Crystal record: Al4BN4P (Cm)

This crystal was built from B5N4As (Imm2; itself made from BN by substitution) by replacing As by P, then replacing 80% of the B by Al in an ordered pattern.

How was it computed?
The geometry is from r2SCAN (VASP, 520 eV cutoff) under symmetry constraints. Single-point runs followed with RPA@r2SCAN (VASP). Values from PBEsol (VASP) follow a separate relaxation.

Computing times, on virtual CPUs of a shared Intel Xeon server
Method | k-points | One run
r2SCAN (VASP) | 11×11×11 | 3.5 min on 6 CPUs
PBEsol (VASP) | 11×11×11 | 4.3 min on 2 CPUs
TM (VASP) | 11×11×11 | 24 min on 4 CPUs
HSE06 (VASP) | 6×6×6 | 46 min on 16 CPUs
RPA@r2SCAN (VASP) | n/a | 91 min on 16 CPUs
One run is the wall time to compute the 10-atom cell from scratch, at fixed geometry with those k-points, plus any analysis of its bands, orbitals and charges, which differs between methods. The RPA's time for a cell covers about twenty starts of its program, on the primitive cell and several k-meshes, which count as one run.

A machine-learned potential finds that this structure, once disturbed, distorts and gains at least 54 meV per atom. The formation energy's elemental references include orthorhombic P. The RPA's numerical error is about 5 meV per atom in a crystal with a clear gap and 15 in one without, or at times three times that, so it doesn't resolve smaller differences. The density of states is a broadened average over interpolated bands, and can be 20% or more from the value at the Fermi level itself.

Where are the atoms?
The crystal is monoclinic, Cm (No. 8), with a = 16.912 Å, b = 3.079 Å, c = 4.255 Å, β = 103.9°. Its sites are Al 2a (0.7924, 0, 0.778), 2a (0.6250, 0, 0.608), 2a (0.0055, 0, 0.125), 2a (0.3760, 0, 0.342); B 2a (0.2023, 0, 0.217); N 2a (0.2824, 0, 0.507), 2a (0.7058, 0, 0.996), 2a (0.1242, 0, 0.351), 2a (0.8872, 0, 0.112); P 2a (0.4992, 0, 0.714).

What does the calculation predict?
Formation energy (eV/atom): r2SCAN gives −1.024, PBEsol gives −0.938, RPA@r2SCAN gives −0.961
Volume per atom (Å³): r2SCAN gives 10.76, PBEsol gives 10.73
Density of states within 0.4 eV of E_F (states/eV per atom): r2SCAN gives 0.08, PBEsol gives 0.09

It has no band gap in r2SCAN, and the states at the Fermi level are mainly P p, N p and Al p.

What is known of its stability?
At 0 K, the machine-learned potential PET-OMat-S finds it unstable, with imaginary vibration at the zone centre (down to 172i cm⁻¹).